Relaxed structures: ScLuO3

Films of ScLuO3 with (001) faces were cut to different thicknesses. Each has the bulk's composition, and bare surfaces. Indices refer to the conventional cell of the ordered crystal (C2/m). The in-plane lattice was held at the bulk's, and all atoms relaxed.

ScLuO3 (C2/m), relaxed in PBE (Quantum ESPRESSO):
{"group": "C2/m", "cell": {"a": 12.816, "b": 3.274, "c": 6.387, "beta": 113.81}, "sites": [["Lu", "4i", 0.1343, 0, 0.7824], ["O", "4i", 0.061, 0.5, 0.8884], ["O", "4i", 0.0957, 0, 0.4223], ["O", "4i", 0.2336, 0, 0.1857], ["Sc", "4i", 0.1161, 0.5, 0.2453]]}

The (001) surface of ScLuO3 (C2/m), 5.9 Å film, relaxed in PBE (Quantum ESPRESSO):
10
Lattice="6.6138 0.0074 0 -0.8141 3.1715 0 0 0 17.9252" pbc="T T F"
O 3.54 2.599 6.67
Sc 3.059 0.785 7.408
O 0.742 1.881 7.655
Lu 5.439 3.086 7.816
O 4.793 1.23 8.549
O 2.556 0.656 9.376
Lu 1.096 1.972 10.109
O 5.793 3.177 10.271
Sc 4.29 1.101 10.517
O 2.995 2.459 11.255

The (001) surface of ScLuO3 (C2/m), 11.7 Å film, relaxed in PBE (Quantum ESPRESSO):
20
Lattice="6.6138 0.0074 0 -0.8141 3.1715 0 0 0 23.7884" pbc="T T F"
O 3.479 2.583 6.702
Sc 3.024 0.776 7.472
O 0.771 1.888 7.681
Lu 5.456 3.091 7.802
O 4.784 1.228 8.5
O 2.623 0.673 9.567
O 5.732 3.162 10.114
Lu 1.092 1.971 10.238
Sc 4.477 1.149 10.472
O 3.315 2.541 11.441
O 0.688 1.867 12.348
Sc 0.34 0.087 13.316
Lu 2.91 2.437 13.55
O 4.885 1.254 13.675
O 2.194 0.563 14.222
O 0.033 0.008 15.288
Lu 5.16 1.325 15.986
O 3.232 2.52 16.107
Sc 1.792 0.46 16.316
O 0.524 1.825 17.087

The (001) surface of ScLuO3 (C2/m), 17.6 Å film, relaxed in PBE (Quantum ESPRESSO):
30
Lattice="6.6138 0.0074 0 -0.8141 3.1715 0 0 0 29.6517" pbc="T T F"
O 3.452 2.576 6.706
Sc 3 0.77 7.48
O 0.752 1.883 7.689
Lu 5.437 3.086 7.804
O 4.761 1.222 8.499
O 2.605 0.669 9.587
O 5.715 3.157 10.097
Lu 1.067 1.964 10.252
Sc 4.467 1.147 10.471
O 3.321 2.543 11.456
O 0.631 1.852 12.362
Sc 0.326 0.084 13.381
Lu 2.939 2.445 13.561
O 4.912 1.261 13.716
O 2.183 0.56 14.19
O 0.102 0.026 15.461
O 3.172 2.504 15.936
Lu 5.145 1.321 16.091
Sc 1.959 0.503 16.271
O 0.84 1.906 17.289
O 4.763 1.223 18.196
Sc 3.617 2.619 19.181
Lu 0.404 1.794 19.399
O 2.37 0.608 19.554
O 5.48 3.097 20.065
O 3.324 2.543 21.152
Lu 2.648 0.68 21.847
O 0.719 1.875 21.963
Sc 5.084 2.995 22.171
O 4.633 1.189 22.945
